Relaxed structures: Ti4Si3Ge

The amount of Al in Ti4Si3Ge was varied, by putting it in place of one Si atom (next to 4 Si and 8 Ti) in cells of 32 and 16 atoms. In each cell the atoms and the lattice relaxed.

Al substituting for Si (next to 4 Si and 8 Ti) in Ti4Si3Ge (Fmmm), 8.33% Al, relaxed in r2SCAN (VASP):
{"group": "Immm", "cell": {"a": 7.647, "b": 8.434, "c": 14.75}, "sites": [["Al", "2b", 0, 0.5, 0.5], ["Ge", "2a", 0, 0, 0], ["Ge", "2c", 0, 0, 0.5], ["Ge", "4j", 0, 0.5, 0.251], ["Si", "2d", 0, 0.5, 0], ["Si", "4i", 0, 0, 0.2525], ["Si", "8l", 0, 0.255, 0.1257], ["Si", "8l", 0, 0.2593, 0.3768], ["Ti", "8k", 0.25, 0.25, 0.25], ["Ti", "8m", 0.2404, 0, 0.1279], ["Ti", "8m", 0.2468, 0, 0.3749], ["Ti", "8n", 0.2465, 0.2498, 0]]}

Al substituting for Si (next to 4 Si and 8 Ti) in Ti4Si3Ge (Fmmm), 8.33% Al, relaxed in PBEsol (Quantum ESPRESSO):
{"group": "Immm", "cell": {"a": 7.61, "b": 8.357, "c": 14.61}, "sites": [["Al", "2b", 0, 0.5, 0.5], ["Ge", "2a", 0, 0, 0], ["Ge", "2c", 0, 0, 0.5], ["Ge", "4j", 0, 0.5, 0.251], ["Si", "2d", 0, 0.5, 0], ["Si", "4i", 0, 0, 0.253], ["Si", "8l", 0, 0.2542, 0.1258], ["Si", "8l", 0, 0.2565, 0.3764], ["Ti", "8k", 0.25, 0.25, 0.25], ["Ti", "8m", 0.2408, 0, 0.1282], ["Ti", "8m", 0.2482, 0, 0.3751], ["Ti", "8n", 0.2468, 0.2494, 0]]}

Al substituting for Si (next to 4 Si and 8 Ti) in Ti4Si3Ge (Fmmm), 16.7% Al, relaxed in r2SCAN (VASP):
{"group": "Cmmm", "cell": {"a": 7.649, "b": 8.428, "c": 7.423}, "sites": [["Al", "2c", 0, 0.5, 0.5], ["Ge", "2b", 0, 0.5, 0], ["Ge", "2d", 0, 0, 0.5], ["Si", "2a", 0, 0, 0], ["Si", "8n", 0, 0.2644, 0.2516], ["Ti", "4e", 0.25, 0.25, 0], ["Ti", "4f", 0.25, 0.25, 0.5], ["Ti", "8o", 0.2364, 0, 0.2444]]}

Al substituting for Si (next to 4 Si and 8 Ti) in Ti4Si3Ge (Fmmm), 16.7% Al, relaxed in PBEsol (Quantum ESPRESSO):
{"group": "Cmmm", "cell": {"a": 7.614, "b": 8.332, "c": 7.371}, "sites": [["Al", "2c", 0, 0.5, 0.5], ["Ge", "2b", 0, 0.5, 0], ["Ge", "2d", 0, 0, 0.5], ["Si", "2a", 0, 0, 0], ["Si", "8n", 0, 0.2607, 0.2512], ["Ti", "4e", 0.25, 0.25, 0], ["Ti", "4f", 0.25, 0.25, 0.5], ["Ti", "8o", 0.2381, 0, 0.244]]}
